Tetragonal Rb2NbCl4Br2 from first principles

The starting structure is a calculated one from the Alexandria database (agm004565254).

Method
r2SCAN: meta-GGA DFT (VASP), gave the structure
PBEsol: plane-wave DFT (VASP), relaxed for itself
PET-OMat-S: machine-learned potential, relaxed for itself

Computing times, on virtual CPUs of a shared Intel Xeon server
Method | k-points | One run
r2SCAN (VASP) | 6×6×6 | not given
PBEsol (VASP) | 6×6×6 | not given
TPSS (VASP) | 6×6×6 | not given
PET-OMat-S | n/a | under 1 s on 1 CPU
PBEsol+DMFT (w2dynamics) | 6×6×6 | 14 min on 8 CPUs
One run is the wall time to compute the 9-atom cell from scratch, at fixed geometry with those k-points, plus any analysis of its bands, orbitals and charges, which differs between methods. DMFT's k-points and times are for primitive cells, which can have fewer atoms, and one run covers its bands and all the iterations of its loop.

The formation energy's elemental references include the Br2 molecule. The density of states is a broadened average over interpolated bands, and can be 20% or more from the value at the Fermi level itself. The k-mesh alone can make changes of about 3% in the density of states, so its trend here is hardly resolved.

Structure
{"space_group": "I4/mmm (No. 139)", "abc_angstrom": [7.219, 7.219, 10.348], "angles": [90, 90, 90], "sites": [["Cl", "8h", 0.2361, 0.2361, 0], ["Br", "4e", 0, 0, 0.2498], ["Rb", "4d", 0, 0.5, 0.25], ["Nb", "2a", 0, 0, 0]]}

Properties
Property | Method and value
Formation energy (eV/atom) | r2SCAN gives −1.803, PBEsol gives −1.601, PET-OMat-S gives −1.690
Volume per atom (Å³) | r2SCAN gives 29.96, PBEsol gives 28.82, PET-OMat-S gives 32.63
Bulk modulus (GPa) | r2SCAN gives 15, PBEsol gives 14
Density of states within 0.4 eV of E_F (states/eV per atom) | r2SCAN gives 0.79, PBEsol gives 0.76

It has no band gap in r2SCAN, and the states at the Fermi level are mainly Nb d. The hybrid HSE06 in the program VASP has no result, as it failed a test of convergence. The hybrid HSE12s in the program VASP has no result, as it failed a test of convergence. Dynamical mean-field theory (PBEsol+DMFT in w2dynamics; U = 3.1 eV and J = 0.48 eV on Nb d; a static U of 3 eV on Br p and 4 eV on Cl p) describes the paramagnet at 600 K. Such results depend on U and J, and some true Mott insulators stay metals. The paramagnet is a bad metal, in which d electrons of Nb scatter too strongly to form quasiparticles, so it has no mass enhancement. It has unscreened d moments of up to 0.9 μB.

Stability
At 0 K, PBEsol finds no imaginary vibration at the zone centre, though PET-OMat-S finds it unstable, with imaginary vibration at the zone centre (down to 27i cm⁻¹).